Sb4N6S (Pnnm)

This crystal was modelled from P4N6O (Pnnm) by replacing P by Sb, then replacing O by S.

The geometry is from HSE06 (our DFT code, 420 eV cutoff) under symmetry constraints. Values from r2SCAN (our DFT code) follow a separate relaxation.

Computing times, on virtual CPUs of a shared AMD EPYC server
Method | k-points | One run
HSE06 (our DFT code) | 3×3×3 | 62 s on 4 CPUs
r2SCAN (our DFT code) | 3×3×3 | 71 s on 1 CPU
LAK (VASP) | 3×3×3 | not given
TASK (VASP) | 3×3×3 | not given
DD-r2SCANH (VASP) | 2×2×2 | not given
One run is the wall time to compute the 22-atom cell from scratch, at fixed geometry with those k-points, plus any analysis of its bands, orbitals and charges, which differs between methods. One run of DD-r2SCANH (VASP) leaves out the run for its permittivity. Semilocal runs correct the energies, forces and stresses of HSE06 (our DFT code) for a coarse k-mesh, and a single run's time leaves them out.

A machine-learned potential finds that this structure, once disturbed, distorts and gains at least 52 meV per atom. Spin-orbit coupling is left out of the properties listed below, though the crystal holds Sb. The formation energy's elemental references include the S8 molecule. The HSE06 k-mesh is coarse, which can put its gap about 0.05 eV off.

The crystal is orthorhombic (Pnnm). Its primitive cell in POSCAR format:
Sb4N6S
1.0
6.9595 0 0
0 8.4113 0
0 0 8.1611
N S Sb
12 2 8
Direct
0.1487 0.0978 0
0.8513 0.9022 0
0.6487 0.4022 0.5
0.3513 0.5978 0.5
0.1112 0.8158 0.2914
0.8888 0.1842 0.7086
0.8888 0.1842 0.2914
0.1112 0.8158 0.7086
0.6112 0.6842 0.2086
0.3888 0.3158 0.7914
0.3888 0.3158 0.2086
0.6112 0.6842 0.7914
0 0.5 0
0.5 0 0.5
0 0 0.1894
0 0 0.8106
0.5 0.5 0.3106
0.5 0.5 0.6894
0.259 0.3155 0
0.741 0.6845 0
0.759 0.1845 0.5
0.241 0.8155 0.5

At 0 K, PBEsol in our DFT code finds it unstable, with imaginary vibration at the zone centre (down to 181i cm⁻¹). In HSE06 it is unstable against its elements.

Band gap (eV): HSE06 gives 1.75, r2SCAN gives 0.99
Formation energy (eV/atom): HSE06 gives 0.965, r2SCAN gives 0.855
Volume per atom (Å³): HSE06 gives 21.72, r2SCAN gives 21.45
Bulk modulus (GPa): HSE06 gives 44, r2SCAN gives 38

The hybrid DD-r2SCANH in the program VASP disagrees on the band gap, giving 2.21 eV. LDA in the program Quantum ESPRESSO disagrees on the band gap, giving 0.55 eV.